Crystal record: Sn2MgSe3 (P4/nmm)

Sn2MgSe3 was derived from Sn2ZnO3 (P4/nmm; itself made from SnO by substitution) by replacing Zn by Mg, then replacing O by Se.

We optimised the atoms and lattice with plane-wave rev-vdW-DF2 in VASP, keeping the symmetry. We then ran the hybrid HSE06@PBE (GPAW) and revTPSS (VASP) on the result.

Computing times, on virtual CPUs of a shared server
Method | k-points | One run
rev-vdW-DF2 (VASP) | 6×6×2 | not given
revTPSS (VASP) | 6×6×2 | not given
HSE06@PBE (GPAW) | 3×3×1 | 2 min on 6 CPUs
One run is the wall time to compute the 12-atom cell from scratch, at fixed geometry with those k-points, plus any analysis of its bands, orbitals and charges, which differs between methods.

The cell's proportions changed by 45% as it relaxed. A machine-learned potential finds that this structure, once disturbed, distorts and gains at least 196 meV per atom. The HSE06@PBE k-mesh misses a band edge, which was reached by a step of 0.22 eV along the rev-vdW-DF2 bands.

The crystal is tetragonal (P4/nmm). Its primitive cell in POSCAR format:
Sn2MgSe3
1.0
-5.1772 0 0
0 -5.1772 0
0 0 12.5425
Se Mg Sn
6 2 4
Direct
0.5 0.5 0
0 0 0
0.5 0.5 0.3332
0 0 0.3332
0.5 0.5 0.6668
0 0 0.6668
0 0.5 0.0219
0.5 0 0.9781
0.5 0 0.2344
0 0.5 0.4364
0.5 0 0.5636
0 0.5 0.7656

Band gap (eV): rev-vdW-DF2 gives 0.05, HSE06@PBE gives 0.38, revTPSS gives 0.16
Formation energy (eV/atom): rev-vdW-DF2 gives −0.508
Volume per atom (Å³): rev-vdW-DF2 gives 28.02